Relaxed structures: Hf4Co7Ge6

Hydrostatic pressure was applied to Hf4Co7Ge6. The atoms and the lattice relaxed at each pressure.

Hf4Co7Ge6 (Im-3m), at 2.5 GPa, relaxed in PBEsol (VASP):
{"group": "Im-3m", "cell": {"a": 7.707}, "sites": [["Co", "2a", 0, 0, 0], ["Co", "12d", 0, 0.25, 0.5], ["Ge", "12e", 0, 0, 0.3172], ["Hf", "8c", 0.25, 0.25, 0.25]]}

Hf4Co7Ge6 (Im-3m), at 5 GPa, relaxed in PBEsol (VASP):
{"group": "Im-3m", "cell": {"a": 7.677}, "sites": [["Co", "2a", 0, 0, 0], ["Co", "12d", 0, 0.25, 0.5], ["Ge", "12e", 0, 0, 0.3168], ["Hf", "8c", 0.25, 0.25, 0.25]]}

Hf4Co7Ge6 (Im-3m), at 7.5 GPa, relaxed in PBEsol (VASP):
{"group": "Im-3m", "cell": {"a": 7.648}, "sites": [["Co", "2a", 0, 0, 0], ["Co", "12d", 0, 0.25, 0.5], ["Ge", "12e", 0, 0, 0.3165], ["Hf", "8c", 0.25, 0.25, 0.25]]}
